Relaxed structures: WGeSi

In WGeSi, every Ge atom was replaced by Ti, Sn, Ta or Pt. Each began in the structure of WGeSi, and the atoms and the lattice relaxed within its symmetry.

WTiSi (Cmcm), relaxed in LDA (VASP):
{"group": "Cmcm", "cell": {"a": 4.397, "b": 8.623, "c": 4.603}, "sites": [["Si", "4c", 0, 0.0992, 0.25], ["Ti", "4c", 0, 0.4161, 0.25], ["W", "4c", 0, 0.2542, 0.75]]}

WTaSi (Cmcm), unstable to distortion according to a learned potential, relaxed in LDA (VASP):
{"group": "Cmcm", "cell": {"a": 4.403, "b": 9.143, "c": 4.572}, "sites": [["Si", "4c", 0, 0.097, 0.25], ["Ta", "4c", 0, 0.4133, 0.25], ["W", "4c", 0, 0.2529, 0.75]]}

WPtSi (Cmcm), unstable to distortion according to a learned potential, relaxed in PBE (GPAW):
{"group": "Cmcm", "cell": {"a": 4.338, "b": 8.967, "c": 4.656}, "sites": [["Pt", "4c", 0, 0.4371, 0.25], ["Si", "4c", 0, 0.1005, 0.25], ["W", "4c", 0, 0.2449, 0.75]]}

WPtSi (Cmcm), unstable to distortion according to a learned potential, relaxed in r2SCAN (GPAW):
{"group": "Cmcm", "cell": {"a": 4.319, "b": 8.904, "c": 4.64}, "sites": [["Pt", "4c", 0, 0.4384, 0.25], ["Si", "4c", 0, 0.1014, 0.25], ["W", "4c", 0, 0.2435, 0.75]]}

WSnSi (Cmcm), held on the lattice of WGeSi, relaxed in LDA (VASP):
{"group": "Cmcm", "cell": {"a": 4.587, "b": 7.965, "c": 4.583}, "sites": [["Si", "4c", 0, 0.0867, 0.75], ["Sn", "4c", 0, 0.4152, 0.75], ["W", "4c", 0, 0.2413, 0.25]]}
